Cubic BaCd4La from first principles

BaCd4La was modelled from BaMg4La (F-43m; itself made from LaRh2 by substitution) by replacing Mg by Cd.

We optimised the atoms and lattice with plane-wave PBEsol in Quantum ESPRESSO, keeping the symmetry. For comparison we relaxed it with the machine-learned potential PET-MAD-S 1.6.

Computing times, on virtual CPUs of a shared server
Method | k-points | One run
PBEsol (Quantum ESPRESSO) | 7×7×7 | 1.7 min on 4 CPUs
r2SCAN (VASP) | 7×7×7 | not given
PET-MAD-S 1.6 | n/a | under 1 s on 1 CPU
One run is the wall time to compute the 6-atom cell from scratch, at fixed geometry with those k-points, plus any analysis of its bands, orbitals and charges, which differs between methods.

The density of states is a broadened average over interpolated bands, and can be 20% or more from the value at the Fermi level itself.

data_BaCd4La
_symmetry_space_group_name_H-M 'F-43m'
_symmetry_Int_Tables_number 216
_cell_length_a 8.592
_cell_length_b 8.592
_cell_length_c 8.592
_cell_angle_alpha 90
_cell_angle_beta 90
_cell_angle_gamma 90
loop_
_atom_site_label
_atom_site_fract_x
_atom_site_fract_y
_atom_site_fract_z
Cd1 0.1242 0.1242 0.3758
Ba1 0 0 0
La1 0.25 0.25 0.75

Property | PBEsol | PET-MAD-S 1.6
Formation energy (eV/atom) | −0.297 | −0.332
Volume per atom (Å³) | 26.43 | 27.44
Bulk modulus (GPa) | n/a | 42
Density of states at E_F (states/eV per atom) | 0.67 | n/a

It has no band gap in PBEsol, and the states at the Fermi level are mainly Cd p and La d.

At 0 K, PET-MAD-S 1.6 finds no imaginary vibration in a supercell of 48 atoms.